Relaxed structures: CO2

In CO2, every O atom was replaced by S, Se or Te. Each began in the structure of CO2, and the atoms and the lattice relaxed within its symmetry.

CO2 (P42/mnm), relaxed in optB88-vdW (CP2K):
{"group": "P4_2/mnm", "cell": {"a": 4.162, "c": 4.703}, "sites": [["C", "2b", 0, 0, 0.5], ["O", "4g", 0.1994, 0.1994, 0.5]]}

CS2 (P42/mnm), relaxed in optB88-vdW (CP2K):
{"group": "P4_2/mnm", "cell": {"a": 5.188, "c": 5.831}, "sites": [["C", "2b", 0, 0, 0.5], ["S", "4g", 0.2127, 0.2127, 0.5]]}

CSe2 (P42/mnm), relaxed in optB88-vdW (CP2K):
{"group": "P4_2/mnm", "cell": {"a": 5.565, "c": 5.901}, "sites": [["C", "2b", 0, 0, 0.5], ["Se", "4g", 0.2172, 0.2172, 0.5]]}

CTe2 (P42/mnm), unstable to distortion according to a learned potential, relaxed in LDA (VASP):
{"group": "P4_2/mnm", "cell": {"a": 6.419, "c": 4.524}, "sites": [["C", "2b", 0, 0, 0.5], ["Te", "4g", 0.2104, 0.2104, 0.5]]}

CTe2 (P42/mnm), unstable to distortion according to a learned potential, relaxed in optB88-vdW (CP2K):
{"group": "P4_2/mnm", "cell": {"a": 6.942, "c": 4.602}, "sites": [["C", "2b", 0, 0, 0.5], ["Te", "4g", 0.1968, 0.1968, 0.5]]}
